Relaxed structures: Hf3Ta2NbN6

One point defect at a time was put into Hf3Ta2NbN6: Nb vacancy; Hf vacancy (site 2 of 3); Nb-on-Hf antisite (site 2 of 3). The perfect cell has 48 atoms. Its lattice was held, and the atoms relaxed.

A neutral Nb vacancy in Hf3Ta2NbN6 (P3m1), 48-atom cell, relaxed in r2SCAN:
{"group": "P3m1", "cell": {"a": 6.074, "c": 16.62}, "sites": [["Hf", "1b", "1/3", "2/3", 0.4131], ["Hf", "1c", "2/3", "1/3", 0.2517], ["Hf", "1c", "2/3", "1/3", 0.917], ["Hf", "3d", 0.1676, 0.3353, 0.9233], ["Hf", "3d", 0.1686, 0.3372, 0.2462], ["Hf", "3d", 0.3328, 0.1664, 0.4124], ["N", "1a", 0, 0, 0.0042], ["N", "1a", 0, 0, 0.1623], ["N", "1a", 0, 0, 0.3302], ["N", "1a", 0, 0, 0.5018], ["N", "1a", 0, 0, 0.6673], ["N", "1a", 0, 0, 0.8331], ["N", "3d", 0.0032, 0.5016, 0.3318], ["N", "3d", 0.0033, 0.5017, 0.8319], ["N", "3d", 0.5002, 0.0003, 0.6675], ["N", "3d", 0.5003, 0.0005, 0.5021], ["N", "3d", 0.5055, 0.011, 0.0016], ["N", "3d", 0.5072, 0.0144, 0.1666], ["Nb", "3d", 0.3473, 0.1736, 0.0822], ["Ta", "1b", "1/3", "2/3", 0.7521], ["Ta", "1c", "2/3", "1/3", 0.5828], ["Ta", "3d", 0.1665, 0.333, 0.5825], ["Ta", "3d", 0.3314, 0.1657, 0.7522]]}

A neutral Nb vacancy in Hf3Ta2NbN6 (P3m1), 48-atom cell, relaxed in PBEsol:
{"group": "P3m1", "cell": {"a": 6.054, "c": 16.465}, "sites": [["Hf", "1b", "1/3", "2/3", 0.4134], ["Hf", "1c", "2/3", "1/3", 0.2512], ["Hf", "1c", "2/3", "1/3", 0.917], ["Hf", "3d", 0.1678, 0.3356, 0.9231], ["Hf", "3d", 0.1684, 0.3369, 0.2459], ["Hf", "3d", 0.3329, 0.1664, 0.4129], ["N", "1a", 0, 0, 0.0043], ["N", "1a", 0, 0, 0.1619], ["N", "1a", 0, 0, 0.3303], ["N", "1a", 0, 0, 0.5024], ["N", "1a", 0, 0, 0.6674], ["N", "1a", 0, 0, 0.8329], ["N", "3d", 0.0032, 0.5016, 0.3319], ["N", "3d", 0.0034, 0.5017, 0.8316], ["N", "3d", 0.5002, 0.0005, 0.6676], ["N", "3d", 0.5003, 0.0005, 0.5027], ["N", "3d", 0.5052, 0.0105, 0.0016], ["N", "3d", 0.5066, 0.0132, 0.1658], ["Nb", "3d", 0.3457, 0.1728, 0.0823], ["Ta", "1b", "1/3", "2/3", 0.752], ["Ta", "1c", "2/3", "1/3", 0.5831], ["Ta", "3d", 0.1665, 0.3331, 0.5828], ["Ta", "3d", 0.3318, 0.1659, 0.7522]]}

A neutral Hf vacancy (site 2 of 3) in Hf3Ta2NbN6 (P3m1), 48-atom cell, relaxed in r2SCAN:
{"group": "P3m1", "cell": {"a": 6.074, "c": 16.62}, "sites": [["Hf", "1c", "2/3", "1/3", 0.249], ["Hf", "1c", "2/3", "1/3", 0.9167], ["Hf", "3d", 0.1668, 0.3336, 0.9168], ["Hf", "3d", 0.1701, 0.3402, 0.2549], ["Hf", "3d", 0.344, 0.172, 0.4163], ["N", "1a", 0, 0, 0.0029], ["N", "1a", 0, 0, 0.1659], ["N", "1a", 0, 0, 0.3372], ["N", "1a", 0, 0, 0.5009], ["N", "1a", 0, 0, 0.6655], ["N", "1a", 0, 0, 0.8293], ["N", "3d", 0.0015, 0.5008, 0.1651], ["N", "3d", 0.0033, 0.5017, 0.6661], ["N", "3d", 0.5, 0, 0.8294], ["N", "3d", 0.5003, 0.0005, 0.0026], ["N", "3d", 0.5052, 0.0104, 0.3322], ["N", "3d", 0.5052, 0.0104, 0.5037], ["Nb", "1b", "1/3", "2/3", 0.0841], ["Nb", "3d", 0.3326, 0.1663, 0.0844], ["Ta", "1b", "1/3", "2/3", 0.7493], ["Ta", "1c", "2/3", "1/3", 0.5841], ["Ta", "3d", 0.1683, 0.3366, 0.5794], ["Ta", "3d", 0.3322, 0.1661, 0.7492]]}

A neutral Hf vacancy (site 2 of 3) in Hf3Ta2NbN6 (P3m1), 48-atom cell, relaxed in PBEsol:
{"group": "P3m1", "cell": {"a": 6.054, "c": 16.465}, "sites": [["Hf", "1c", "2/3", "1/3", 0.2489], ["Hf", "1c", "2/3", "1/3", 0.9167], ["Hf", "3d", 0.1667, 0.3335, 0.9168], ["Hf", "3d", 0.1693, 0.3385, 0.2546], ["Hf", "3d", 0.3429, 0.1714, 0.4162], ["N", "1a", 0, 0, 0.0029], ["N", "1a", 0, 0, 0.1654], ["N", "1a", 0, 0, 0.3367], ["N", "1a", 0, 0, 0.5015], ["N", "1a", 0, 0, 0.6654], ["N", "1a", 0, 0, 0.8293], ["N", "3d", 0.0021, 0.5011, 0.1645], ["N", "3d", 0.0037, 0.5018, 0.6662], ["N", "3d", 0.5001, 0.0002, 0.8293], ["N", "3d", 0.5003, 0.0006, 0.0027], ["N", "3d", 0.5045, 0.0089, 0.3324], ["N", "3d", 0.5046, 0.0093, 0.5042], ["Nb", "1b", "1/3", "2/3", 0.084], ["Nb", "3d", 0.3327, 0.1663, 0.0842], ["Ta", "1b", "1/3", "2/3", 0.7494], ["Ta", "1c", "2/3", "1/3", 0.5846], ["Ta", "3d", 0.1682, 0.3364, 0.5797], ["Ta", "3d", 0.3324, 0.1662, 0.7493]]}

A neutral Nb-on-Hf antisite (site 2 of 3) in Hf3Ta2NbN6 (P3m1), 48-atom cell, relaxed in r2SCAN:
{"group": "P3m1", "cell": {"a": 6.074, "c": 16.62}, "sites": [["Hf", "1c", "2/3", "1/3", 0.2516], ["Hf", "1c", "2/3", "1/3", 0.9169], ["Hf", "3d", 0.1669, 0.3337, 0.9168], ["Hf", "3d", 0.1672, 0.3344, 0.2516], ["Hf", "3d", 0.333, 0.1665, 0.4154], ["N", "1a", 0, 0, 0.0022], ["N", "1a", 0, 0, 0.165], ["N", "1a", 0, 0, 0.3344], ["N", "1a", 0, 0, 0.503], ["N", "1a", 0, 0, 0.6667], ["N", "1a", 0, 0, 0.8297], ["N", "3d", 0.0002, 0.5001, 0.8298], ["N", "3d", 0.0016, 0.5008, 0.3335], ["N", "3d", 0.0018, 0.5009, 0.5027], ["N", "3d", 0.5001, 0.0003, 0.0021], ["N", "3d", 0.5004, 0.0007, 0.6666], ["N", "3d", 0.5007, 0.0014, 0.1649], ["Nb", "1b", "1/3", "2/3", 0.0836], ["Nb", "1b", "1/3", "2/3", 0.4148], ["Nb", "3d", 0.3333, 0.1666, 0.0835], ["Ta", "1b", "1/3", "2/3", 0.75], ["Ta", "1c", "2/3", "1/3", 0.5826], ["Ta", "3d", 0.167, 0.3341, 0.5826], ["Ta", "3d", 0.3331, 0.1666, 0.7502]]}

A neutral Nb-on-Hf antisite (site 2 of 3) in Hf3Ta2NbN6 (P3m1), 48-atom cell, relaxed in PBEsol:
{"group": "P3m1", "cell": {"a": 6.054, "c": 16.465}, "sites": [["Hf", "1c", "2/3", "1/3", 0.2514], ["Hf", "1c", "2/3", "1/3", 0.9169], ["Hf", "3d", 0.1668, 0.3336, 0.9167], ["Hf", "3d", 0.167, 0.334, 0.2514], ["Hf", "3d", 0.333, 0.1665, 0.4157], ["N", "1a", 0, 0, 0.0023], ["N", "1a", 0, 0, 0.1644], ["N", "1a", 0, 0, 0.3343], ["N", "1a", 0, 0, 0.5034], ["N", "1a", 0, 0, 0.6667], ["N", "1a", 0, 0, 0.8297], ["N", "3d", 0.0002, 0.5001, 0.8298], ["N", "3d", 0.0022, 0.5011, 0.3339], ["N", "3d", 0.0029, 0.5015, 0.5028], ["N", "3d", 0.5001, 0.0001, 0.0022], ["N", "3d", 0.5004, 0.0009, 0.6666], ["N", "3d", 0.5006, 0.0012, 0.1644], ["Nb", "1b", "1/3", "2/3", 0.0834], ["Nb", "1b", "1/3", "2/3", 0.415], ["Nb", "3d", 0.3333, 0.1666, 0.0833], ["Ta", "1b", "1/3", "2/3", 0.75], ["Ta", "1c", "2/3", "1/3", 0.5826], ["Ta", "3d", 0.167, 0.334, 0.5829], ["Ta", "3d", 0.3332, 0.1666, 0.7502]]}
